NiAg2Si (I4/mmm)

NiAg2Si was derived from NiCu2Si (I4/mmm) by replacing Cu by Ag.

How was it computed?
Our DFT code relaxed the cell in r2SCAN, with our DFT code's soft PAW datasets, plane waves to 500 eV, Gaussian smearing of 0.1 eV. A copy was also relaxed with the hybrid HSE06 (our DFT code) and PBEsol (our DFT code).

Computing times, on virtual CPUs of a shared AMD EPYC server
Method | k-points | One run
r2SCAN (our DFT code) | 11×11×11 | 47 s on 1 CPU
r2SCAN (VASP) | 11×11×11 | not given
PBEsol (our DFT code) | 11×11×11 | 24 s on 1 CPU
r2SCAN+rVV10 (our DFT code) | 11×11×11 | 16 s on 1 CPU
HSE06 (our DFT code) | 9×9×9 | 27 s on 4 CPUs
PBEsol+DMFT (w2dynamics) | 16×16×16 | not given
One run is the wall time to compute the 4-atom cell from scratch, at fixed geometry with those k-points, plus any analysis of its bands, orbitals and charges, which differs between methods. DMFT's k-points and times are for primitive cells, which can have fewer atoms, and one run covers its bands and all the iterations of its loop.

A machine-learned potential finds that this structure, once disturbed, distorts and gains at least 144 meV per atom. The properties listed below are for a state with no moment on Ni. The Fermi velocity is from interpolated bands, which at times puts it 10 to 20% too low. HSE06 tends to make a metal's bands too wide and its moments too large, so a GGA is often nearer to measurement. The density of states is a broadened average over interpolated bands, and can be 20% or more from the value at the Fermi level itself.

Where are the atoms?
Tetragonal, I4/mmm (No. 139), with a = 3.772 Å, c = 8.118 Å
Si 2b (0, 0, 1/2)
Ni 2a (0, 0, 0)
Ag 4d (0, 1/2, 1/4)

What does the calculation predict?
Property | Method and value
Formation energy (eV/atom) | r2SCAN gives 0.236, HSE06 gives 0.204, PBEsol gives 0.117
Volume per atom (Å³) | r2SCAN gives 14.44, HSE06 gives 14.59, PBEsol gives 14.12
Bulk modulus (GPa) | PBEsol gives 147
Density of states at E_F (states/eV per atom) | r2SCAN gives 0.41, HSE06 gives 0.31, PBEsol gives 0.43
Highest phonon at Γ (cm⁻¹) | HSE06 gives 221, PBEsol gives 234
Mean Fermi velocity (10⁵ m/s) | r2SCAN gives 7.1, HSE06 gives 9.3, PBEsol gives 6.5

It has no band gap in r2SCAN. It has none in HSE06 either. BLYP in the program VASP disagrees on the volume per atom, giving 16.20 Å³. Dynamical mean-field theory (PBEsol+DMFT in w2dynamics; U = 8.5 eV and J = 0.93 eV on Ni d) describes the paramagnet at 600 K. Such results depend on U and J. The paramagnet is a Fermi liquid. It has a mass enhancement of 1.3 and no large unscreened d moment.

What is known of its stability?
At 0 K, PBEsol finds it unstable, with imaginary vibration at the zone centre (down to 33i cm⁻¹). In r2SCAN it is unstable against its elements.